Relaxed structures: Mo3Sn

In Mo3Sn, one Mo atom in 24 was replaced by Mg, Zr or Hf. All runs used one cell of 32 atoms, in which the atoms and the lattice relaxed.

Mg substituting for Mo in Mo3Sn (Pm-3n), 1 in 24, relaxed in r2SCAN (our DFT code):
{"group": "I-4m2", "cell": {"a": 10.196, "c": 10.219}, "sites": [["Mg", "2a", 0, 0, 0], ["Mo", "2b", 0, 0, 0.5], ["Mo", "2c", 0, 0.5, 0.25], ["Mo", "2d", 0, 0.5, 0.75], ["Mo", "4e", 0, 0, 0.2563], ["Mo", "4f", 0, 0.5, 0.0003], ["Mo", "16j", 0.1251, 0.2504, 0.6261], ["Mo", "16j", 0.126, 0.2517, 0.127], ["Sn", "8i", 0, 0.247, 0.8768], ["Sn", "8i", 0, 0.2497, 0.3766]]}

Mg substituting for Mo in Mo3Sn (Pm-3n), 1 in 24, relaxed in PBEsol (our DFT code):
{"group": "I-4m2", "cell": {"a": 10.135, "c": 10.158}, "sites": [["Mg", "2a", 0, 0, 0], ["Mo", "2b", 0, 0, 0.5], ["Mo", "2c", 0, 0.5, 0.25], ["Mo", "2d", 0, 0.5, 0.75], ["Mo", "4e", 0, 0, 0.2562], ["Mo", "4f", 0, 0.5, 0.0003], ["Mo", "16j", 0.1251, 0.2504, 0.6262], ["Mo", "16j", 0.1258, 0.2517, 0.127], ["Sn", "8i", 0, 0.2472, 0.8767], ["Sn", "8i", 0, 0.2497, 0.3765]]}

Mg substituting for Mo in Mo3Sn (Pm-3n), 1 in 24, relaxed in SOGGA (VASP):
{"group": "I-4m2", "cell": {"a": 10.113, "c": 10.136}, "sites": [["Mg", "2a", 0, 0, 0], ["Mo", "2b", 0, 0, 0.5], ["Mo", "2c", 0, 0.5, 0.25], ["Mo", "2d", 0, 0.5, 0.75], ["Mo", "4e", 0, 0, 0.256], ["Mo", "4f", 0, 0.5, 0.0003], ["Mo", "16j", 0.125, 0.2503, 0.6261], ["Mo", "16j", 0.1258, 0.2517, 0.127], ["Sn", "8i", 0, 0.2473, 0.8767], ["Sn", "8i", 0, 0.2496, 0.3765]]}

Mg substituting for Mo in Mo3Sn (Pm-3n), 1 in 24, relaxed in r2SCAN+SOC (our DFT code):
{"group": "I-4m2", "cell": {"a": 10.197, "c": 10.216}, "sites": [["Mg", "2a", 0, 0, 0], ["Mo", "2b", 0, 0, 0.5], ["Mo", "2c", 0, 0.5, 0.25], ["Mo", "2d", 0, 0.5, 0.75], ["Mo", "4e", 0, 0, 0.2563], ["Mo", "4f", 0, 0.5, 0.0003], ["Mo", "16j", 0.1251, 0.2504, 0.6261], ["Mo", "16j", 0.126, 0.2517, 0.127], ["Sn", "8i", 0, 0.247, 0.8768], ["Sn", "8i", 0, 0.2497, 0.3765]]}

Mg substituting for Mo in Mo3Sn (Pm-3n), 1 in 24, relaxed in HSE06 (our DFT code):
{"group": "I-4m2", "cell": {"a": 10.145, "c": 10.156}, "sites": [["Mg", "2a", 0, 0, 0], ["Mo", "2b", 0, 0, 0.5], ["Mo", "2c", 0, 0.5, 0.25], ["Mo", "2d", 0, 0.5, 0.75], ["Mo", "4e", 0, 0, 0.2562], ["Mo", "4f", 0, 0.5, 0.0003], ["Mo", "16j", 0.1253, 0.2504, 0.626], ["Mo", "16j", 0.1264, 0.2519, 0.1269], ["Sn", "8i", 0, 0.247, 0.8767], ["Sn", "8i", 0, 0.2495, 0.3763]]}

Zr substituting for Mo in Mo3Sn (Pm-3n), 1 in 24, relaxed in r2SCAN (our DFT code):
{"group": "I-4m2", "cell": {"a": 10.222, "c": 10.225}, "sites": [["Mo", "2b", 0, 0, 0.5], ["Mo", "2c", 0, 0.5, 0.25], ["Mo", "2d", 0, 0.5, 0.75], ["Mo", "4e", 0, 0, 0.2554], ["Mo", "4f", 0, 0.5, 0.0011], ["Mo", "16j", 0.1257, 0.2495, 0.6242], ["Mo", "16j", 0.1257, 0.2512, 0.1255], ["Sn", "8i", 0, 0.2504, 0.3749], ["Sn", "8i", 0, 0.2522, 0.8732], ["Zr", "2a", 0, 0, 0]]}

Zr substituting for Mo in Mo3Sn (Pm-3n), 1 in 24, relaxed in PBEsol (our DFT code):
{"group": "I-4m2", "cell": {"a": 10.161, "c": 10.158}, "sites": [["Mo", "2a", 0, 0, 0], ["Mo", "2b", 0, 0, 0.5], ["Mo", "2c", 0, 0.5, 0.25], ["Mo", "4e", 0, 0, 0.251], ["Mo", "4f", 0, 0.5, 0.0047], ["Mo", "16j", 0.1255, 0.2487, 0.6244], ["Mo", "16j", 0.1255, 0.2504, 0.1257], ["Sn", "8i", 0, 0.248, 0.8766], ["Sn", "8i", 0, 0.2497, 0.375], ["Zr", "2d", 0, 0.5, 0.75]]}

Zr substituting for Mo in Mo3Sn (Pm-3n), 1 in 24, relaxed in SOGGA (VASP):
{"group": "I-4m2", "cell": {"a": 10.138, "c": 10.137}, "sites": [["Mo", "2a", 0, 0, 0], ["Mo", "2b", 0, 0, 0.5], ["Mo", "2c", 0, 0.5, 0.25], ["Mo", "4e", 0, 0, 0.2509], ["Mo", "4f", 0, 0.5, 0.0045], ["Mo", "16j", 0.1255, 0.2504, 0.1257], ["Mo", "16j", 0.1255, 0.2487, 0.6244], ["Sn", "8i", 0, 0.248, 0.8765], ["Sn", "8i", 0, 0.2497, 0.375], ["Zr", "2d", 0, 0.5, 0.75]]}

Zr substituting for Mo in Mo3Sn (Pm-3n), 1 in 24, relaxed in r2SCAN+SOC (our DFT code):
{"group": "I-4m2", "cell": {"a": 10.224, "c": 10.222}, "sites": [["Mo", "2a", 0, 0, 0], ["Mo", "2b", 0, 0, 0.5], ["Mo", "2c", 0, 0.5, 0.25], ["Mo", "4e", 0, 0, 0.2511], ["Mo", "4f", 0, 0.5, 0.0053], ["Mo", "16j", 0.1256, 0.2505, 0.1258], ["Mo", "16j", 0.1257, 0.2487, 0.6245], ["Sn", "8i", 0, 0.2478, 0.8768], ["Sn", "8i", 0, 0.2496, 0.3751], ["Zr", "2d", 0, 0.5, 0.75]]}

Zr substituting for Mo in Mo3Sn (Pm-3n), 1 in 24, relaxed in HSE06 (our DFT code):
{"group": "I-4m2", "cell": {"a": 10.17, "c": 10.167}, "sites": [["Mo", "2a", 0, 0, 0], ["Mo", "2b", 0, 0, 0.5], ["Mo", "2c", 0, 0.5, 0.25], ["Mo", "4e", 0, 0, 0.2512], ["Mo", "4f", 0, 0.5, 0.006], ["Mo", "16j", 0.126, 0.2506, 0.1259], ["Mo", "16j", 0.126, 0.2488, 0.6247], ["Sn", "8i", 0, 0.2478, 0.8769], ["Sn", "8i", 0, 0.2494, 0.3752], ["Zr", "2d", 0, 0.5, 0.75]]}

Hf substituting for Mo in Mo3Sn (Pm-3n), 1 in 24, relaxed in r2SCAN (our DFT code):
{"group": "I-4m2", "cell": {"a": 10.215, "c": 10.224}, "sites": [["Hf", "2a", 0, 0, 0], ["Mo", "2b", 0, 0, 0.5], ["Mo", "2c", 0, 0.5, 0.25], ["Mo", "2d", 0, 0.5, 0.75], ["Mo", "4e", 0, 0, 0.2555], ["Mo", "4f", 0, 0.5, 0.001], ["Mo", "16j", 0.1256, 0.2495, 0.6243], ["Mo", "16j", 0.1256, 0.2507, 0.1252], ["Sn", "8i", 0, 0.2506, 0.3748], ["Sn", "8i", 0, 0.2517, 0.8733]]}

Hf substituting for Mo in Mo3Sn (Pm-3n), 1 in 24, relaxed in PBEsol (our DFT code):
{"group": "I-4m2", "cell": {"a": 10.154, "c": 10.16}, "sites": [["Hf", "2a", 0, 0, 0], ["Mo", "2b", 0, 0, 0.5], ["Mo", "2c", 0, 0.5, 0.25], ["Mo", "2d", 0, 0.5, 0.75], ["Mo", "4e", 0, 0, 0.2549], ["Mo", "4f", 0, 0.5, 0.0009], ["Mo", "16j", 0.1254, 0.2507, 0.1254], ["Mo", "16j", 0.1254, 0.2496, 0.6243], ["Sn", "8i", 0, 0.2504, 0.3749], ["Sn", "8i", 0, 0.2517, 0.8734]]}

Hf substituting for Mo in Mo3Sn (Pm-3n), 1 in 24, relaxed in SOGGA (VASP):
{"group": "I-4m2", "cell": {"a": 10.132, "c": 10.136}, "sites": [["Hf", "2a", 0, 0, 0], ["Mo", "2b", 0, 0, 0.5], ["Mo", "2c", 0, 0.5, 0.25], ["Mo", "2d", 0, 0.5, 0.75], ["Mo", "4e", 0, 0, 0.2546], ["Mo", "4f", 0, 0.5, 0.0008], ["Mo", "16j", 0.1254, 0.2507, 0.1254], ["Mo", "16j", 0.1254, 0.2496, 0.6244], ["Sn", "8i", 0, 0.2504, 0.3749], ["Sn", "8i", 0, 0.2516, 0.8735]]}

Hf substituting for Mo in Mo3Sn (Pm-3n), 1 in 24, relaxed in r2SCAN+SOC (our DFT code):
{"group": "I-4m2", "cell": {"a": 10.216, "c": 10.222}, "sites": [["Hf", "2a", 0, 0, 0], ["Mo", "2b", 0, 0, 0.5], ["Mo", "2c", 0, 0.5, 0.25], ["Mo", "2d", 0, 0.5, 0.75], ["Mo", "4e", 0, 0, 0.2554], ["Mo", "4f", 0, 0.5, 0.001], ["Mo", "16j", 0.1255, 0.2495, 0.6242], ["Mo", "16j", 0.1255, 0.2507, 0.1252], ["Sn", "8i", 0, 0.2505, 0.3748], ["Sn", "8i", 0, 0.2517, 0.8733]]}

Hf substituting for Mo in Mo3Sn (Pm-3n), 1 in 24, relaxed in HSE06 (our DFT code):
{"group": "I-4m2", "cell": {"a": 10.165, "c": 10.169}, "sites": [["Hf", "2a", 0, 0, 0], ["Mo", "2b", 0, 0, 0.5], ["Mo", "2c", 0, 0.5, 0.25], ["Mo", "2d", 0, 0.5, 0.75], ["Mo", "4e", 0, 0, 0.2563], ["Mo", "4f", 0, 0.5, 0.0012], ["Mo", "16j", 0.1258, 0.2493, 0.6241], ["Mo", "16j", 0.1259, 0.2508, 0.125], ["Sn", "8i", 0, 0.2507, 0.3746], ["Sn", "8i", 0, 0.2519, 0.873]]}
